Relaxed structures: B6P5As

The amount of Si in B6P5As was varied, by putting it in place of one P atom (site 5 of 5) in cells of 36, 24 and 12 atoms. In each cell the atoms and the lattice relaxed.

B6P5As (Cm), relaxed in LDA (CP2K):
{"group": "Cm", "cell": {"a": 10.622, "b": 3.203, "c": 9.061, "beta": 115.24}, "sites": [["As", "2a", 0.3338, 0.5, 0.5422], ["B", "2a", 0.0068, 0, 0.4985], ["B", "2a", 0.1618, 0.5, 0.3249], ["B", "2a", 0.1654, 0.5, 0.8342], ["B", "2a", 0.3324, 0, 0.1661], ["B", "2a", 0.3342, 0, 0.6762], ["B", "2a", 0.4994, 0.5, 0.0002], ["P", "2a", 0.0004, 0.5, 0.8777], ["P", "2a", 0.0007, 0.5, 0.3725], ["P", "2a", 0.1652, 0, 0.2051], ["P", "2a", 0.1671, 0, 0.7106], ["P", "2a", 0.3329, 0.5, 0.0417]]}

Si substituting for P (site 5 of 5) in B6P5As (Cm), 6.67% Si, relaxed in r2SCAN (VASP):
36
Lattice="-5.3715 -4.8586 0.0029 -5.3715 4.8586 0.0029 3.9111 0 -8.2858" pbc="T T T"
B -1.459 -1.628 -8.281
B -1.459 1.628 -8.281
B -6.795 0 -8.241
P -1.942 -3.247 -7.271
P -1.937 0 -7.27
P -1.942 3.247 -7.271
B -3.887 -3.243 -6.912
B -3.874 0 -6.908
B -3.887 3.243 -6.912
P -4.385 -1.62 -5.886
P 0.986 0 -5.889
P -4.385 1.62 -5.886
B -0.946 -3.237 -5.604
B -0.938 0 -5.6
B -0.946 3.237 -5.604
As -1.456 -1.619 -4.486
As -6.843 0 -4.489
As -1.456 1.619 -4.486
B -3.483 -1.615 -4.127
B 1.869 0 -4.129
B -3.483 1.615 -4.127
P -3.925 -3.23 -3.087
P -3.934 0 -3.078
P -3.925 3.23 -3.087
B -5.824 -3.2 -2.704
B -5.851 0 -2.686
B -5.824 3.2 -2.704
P -6.343 -1.62 -1.703
Si -0.979 0 -1.703
P -6.343 1.62 -1.703
B -8.295 -1.623 -1.37
B -2.971 0 -1.364
B -8.295 1.623 -1.37
P -3.424 -1.615 -0.347
P -8.784 0 -0.335
P -3.424 1.615 -0.347

Si substituting for P (site 5 of 5) in B6P5As (Cm), 6.67% Si, relaxed in PBEsol (VASP):
36
Lattice="-5.3593 -4.8475 0.0031 -5.3593 4.8475 0.0031 3.9025 0 -8.266" pbc="T T T"
B -1.455 -1.625 -8.26
B -1.455 1.625 -8.26
B -6.777 0 -8.219
P -1.939 -3.24 -7.256
P -1.931 0 -7.254
P -1.939 3.24 -7.256
B -3.877 -3.236 -6.896
B -3.863 0 -6.892
B -3.877 3.236 -6.896
P -4.373 -1.616 -5.873
P 0.985 0 -5.876
P -4.373 1.616 -5.873
B -0.942 -3.229 -5.593
B -0.934 0 -5.588
B -0.942 3.229 -5.593
As -1.452 -1.615 -4.474
As -6.828 0 -4.477
As -1.452 1.615 -4.474
B -3.477 -1.611 -4.117
B 1.863 0 -4.118
B -3.477 1.611 -4.117
P -3.914 -3.223 -3.079
P -3.926 0 -3.07
P -3.914 3.223 -3.079
B -5.809 -3.191 -2.696
B -5.839 0 -2.677
B -5.809 3.191 -2.696
P -6.329 -1.616 -1.697
Si -0.978 0 -1.697
P -6.329 1.616 -1.697
B -8.276 -1.619 -1.366
B -2.968 0 -1.36
B -8.276 1.619 -1.366
P -3.417 -1.612 -0.345
P -8.763 0 -0.334
P -3.417 1.612 -0.345

Si substituting for P (site 5 of 5) in B6P5As (Cm), 6.67% Si, relaxed in LDA (CP2K):
36
Lattice="-5.3193 -4.8112 0.0029 -5.3193 4.8112 0.0029 3.8731 0 -8.2041" pbc="T T T"
B -1.445 -1.612 -8.199
B -6.729 0 -8.159
B -1.445 1.612 -8.199
P -1.925 -3.216 -7.2
P -1.918 0 -7.198
P -1.925 3.216 -7.2
B -3.85 -3.211 -6.843
B -3.836 0 -6.84
B -3.85 3.211 -6.843
P -4.342 -1.604 -5.828
P 0.977 0 -5.83
P -4.342 1.604 -5.828
B -0.937 -3.205 -5.547
B -0.929 0 -5.543
B -0.937 3.205 -5.547
As -1.442 -1.603 -4.441
As -6.777 0 -4.444
As -1.442 1.603 -4.441
B -3.448 -1.6 -4.087
B 1.853 0 -4.088
B -3.448 1.6 -4.087
P -3.885 -3.199 -3.057
P -3.885 3.199 -3.057
P -3.894 0 -3.048
B -5.767 -3.168 -2.678
B -5.795 0 -2.661
B -5.767 3.168 -2.678
P -6.282 -1.604 -1.687
Si -0.971 0 -1.687
P -6.282 1.604 -1.687
B -8.215 -1.607 -1.357
B -2.944 0 -1.35
B -8.215 1.607 -1.357
P -3.391 -1.6 -0.343
P -8.699 0 -0.333
P -3.391 1.6 -0.343

Si substituting for P (site 5 of 5) in B6P5As (Cm), 10% Si, relaxed in r2SCAN (VASP):
24
Lattice="-5.3841 1.6231 0.0009 -0.0058 6.473 -0.0003 -1.465 -1.6166 -8.2928" pbc="T T T"
B -6.82 0.016 -8.249
P -1.945 -0.001 -7.269
P -1.947 3.241 -7.285
B -3.888 0.004 -6.919
B -3.895 3.24 -6.926
P -4.396 1.623 -5.891
P -4.401 4.856 -5.894
B -6.325 1.634 -5.602
B -6.333 4.852 -5.624
As -1.47 1.625 -4.48
As -1.47 4.848 -4.499
B -3.505 1.622 -4.129
B -3.493 4.859 -4.141
P -3.937 3.247 -3.089
P -3.95 6.468 -3.085
B -5.84 3.278 -2.712
B -5.855 6.446 -2.724
Si -0.985 0 -1.694
P -0.976 3.236 -1.71
B -2.934 3.238 -1.377
B -2.99 6.478 -1.369
P -3.43 1.617 -0.337
P -3.432 4.86 -0.349
B -5.383 4.853 -0.002

Si substituting for P (site 5 of 5) in B6P5As (Cm), 10% Si, relaxed in PBEsol (VASP):
24
Lattice="-5.3724 1.6196 0.0008 -0.0064 6.4572 -0.0002 -1.4618 -1.6126 -8.2733" pbc="T T T"
B -6.802 0.017 -8.226
P -1.942 0 -7.253
P -1.944 3.232 -7.27
B -3.879 0.004 -6.903
B -3.886 3.233 -6.911
P -4.385 1.62 -5.879
P -4.39 4.844 -5.882
B -6.31 1.631 -5.59
B -6.319 4.84 -5.613
As -1.467 1.622 -4.468
As -1.467 4.836 -4.49
B -3.5 1.618 -4.119
B -3.487 4.848 -4.131
P -3.928 3.239 -3.081
P -3.941 6.453 -3.078
B -5.826 3.272 -2.704
B -5.843 6.428 -2.718
Si -0.984 -0.001 -1.689
P -0.975 3.229 -1.704
B -2.928 3.231 -1.373
B -2.988 6.463 -1.365
P -3.422 1.614 -0.336
P -3.425 4.848 -0.348
B -5.371 4.841 -0.002

Si substituting for P (site 5 of 5) in B6P5As (Cm), 10% Si, relaxed in LDA (CP2K):
24
Lattice="-5.3318 1.6074 0.0011 -0.0063 6.4088 -0.0002 -1.4504 -1.6006 -8.2114" pbc="T T T"
B -6.752 0.016 -8.166
P -1.927 -0.001 -7.198
P -1.929 3.209 -7.214
B -3.85 0.004 -6.851
B -3.857 3.208 -6.858
P -4.353 1.607 -5.833
P -4.358 4.808 -5.836
B -6.272 4.804 -5.567
B -6.263 1.618 -5.545
As -1.456 4.801 -4.455
As -1.456 1.609 -4.436
B -3.47 1.606 -4.089
B -3.458 4.811 -4.1
P -3.898 3.214 -3.059
P -3.91 6.405 -3.055
B -5.783 3.247 -2.687
B -5.798 6.381 -2.699
Si -0.976 -0.001 -1.678
P -0.968 3.204 -1.692
B -2.906 3.206 -1.363
B -2.963 6.415 -1.356
P -3.397 1.602 -0.334
P -3.399 4.812 -0.345
B -5.331 4.806 -0.001

Si substituting for P (site 5 of 5) in B6P5As (Cm), 20% Si, relaxed in r2SCAN (VASP):
12
Lattice="0 -3.2152 0 5.4172 1.6076 -0.0165 1.4519 1.6076 8.3577" pbc="T T T"
B 0.02 0 0.058
P 4.931 0 1.019
B 2.977 0 1.373
P 2.468 -1.608 2.41
B 0.531 -1.608 2.689
As 5.414 1.608 3.801
B 3.382 -1.608 4.171
P 2.927 0 5.233
B 1.034 0 5.538
Si 5.854 0 6.68
B 3.855 0 6.981
P 3.396 1.608 8.016

Si substituting for P (site 5 of 5) in B6P5As (Cm), 20% Si, relaxed in PBEsol (VASP):
12
Lattice="0 -3.2092 0 5.4067 1.6046 -0.015 1.4514 1.6046 8.3287" pbc="T T T"
B 0.025 0 0.06
P 4.919 0 1.014
B 2.972 0 1.367
P 2.465 -1.605 2.401
B 0.532 -1.605 2.678
As 5.402 1.605 3.791
B 3.374 -1.605 4.158
P 2.923 0 5.216
B 1.033 0 5.526
Si 5.845 0 6.655
B 3.847 0 6.957
P 3.393 1.605 7.989

Si substituting for P (site 5 of 5) in B6P5As (Cm), 20% Si, relaxed in LDA (CP2K):
12
Lattice="0 -3.1847 0 5.3646 1.5923 -0.015 1.4398 1.5923 8.2674" pbc="T T T"
B 0.023 0 0.058
P 4.881 0 1.008
B 2.948 0 1.358
P 2.445 -1.592 2.385
B 0.526 -1.592 2.662
As 5.36 1.592 3.763
B 3.351 -1.592 4.126
P 2.902 0 5.177
B 1.024 0 5.483
Si 5.799 0 6.606
B 3.819 0 6.905
P 3.367 1.592 7.929
